CaFeRhP2 (I-4m2)

This crystal was built from CaMnRhP2 (I-4m2) by replacing Mn by Fe.

Structure relaxed by PBEsol in the program VASP. Also run on that structure: TM (VASP). Relaxed separately: the machine-learned potential MACE-MPA-0 and r2SCAN (GPAW).

Computing times, on virtual CPUs of a shared Intel Xeon server
Method | k-points | One run
PBEsol (VASP) | 11×11×11 | not given
r2SCAN (GPAW) | 11×11×11 | 2.3 min on 8 CPUs
TM (VASP) | 11×11×11 | not given
MACE-MPA-0 | n/a | under 1 s on 1 CPU
PBEsol+DMFT (w2dynamics) | 12×12×12 | not given
One run is the wall time to compute the 5-atom cell from scratch, at fixed geometry with those k-points, plus any analysis of its bands, orbitals and charges, which differs between methods. DMFT's k-points and times are for primitive cells, which can have fewer atoms, and one run covers its bands and all the iterations of its loop.

The properties listed below are for a state with no moment on Fe. The formation energy's elemental references include orthorhombic P. TM is Tao and Mo's meta-GGA, which comes from an expansion of the density matrix. The density of states is a broadened average over interpolated bands, and can be 20% or more from the value at the Fermi level itself.

The crystal is tetragonal (I-4m2). Its primitive cell in POSCAR format:
CaFeRhP2
1.0
0 -3.8852 0
-3.8852 0 0
1.9426 -1.9426 -4.8352
P Ca Fe Rh
2 1 1 1
Direct
0.3744 0.6256 0.2513
0.6256 0.3744 0.7487
0 0 0
0.25 0.25 0.5
0.75 0.75 0.5

At 0 K, MACE-MPA-0 finds no imaginary vibration in a supercell of 40 atoms.

Property | Method and value
Formation energy (eV/atom) | PBEsol gives −0.965, MACE-MPA-0 gives −0.888
Volume per atom (Å³) | PBEsol gives 14.60, MACE-MPA-0 gives 15.14, r2SCAN gives 15.07
Bulk modulus (GPa) | MACE-MPA-0 gives 71
Density of states at E_F (states/eV per atom) | PBEsol gives 0.48, r2SCAN gives 0.37, TM gives 0.40

It has no band gap in PBEsol. Dynamical mean-field theory (PBEsol+DMFT in w2dynamics; U = 6.6 eV and J = 0.82 eV on Fe d; U = 4.5 eV and J = 0.67 eV on Rh d; a static U of 2 eV on P p) describes the paramagnet at 600 K. Such results depend on U and J, and some true Mott insulators stay metals. The paramagnet is a Fermi liquid. It has a mass enhancement of 1.4 and no large unscreened d moment.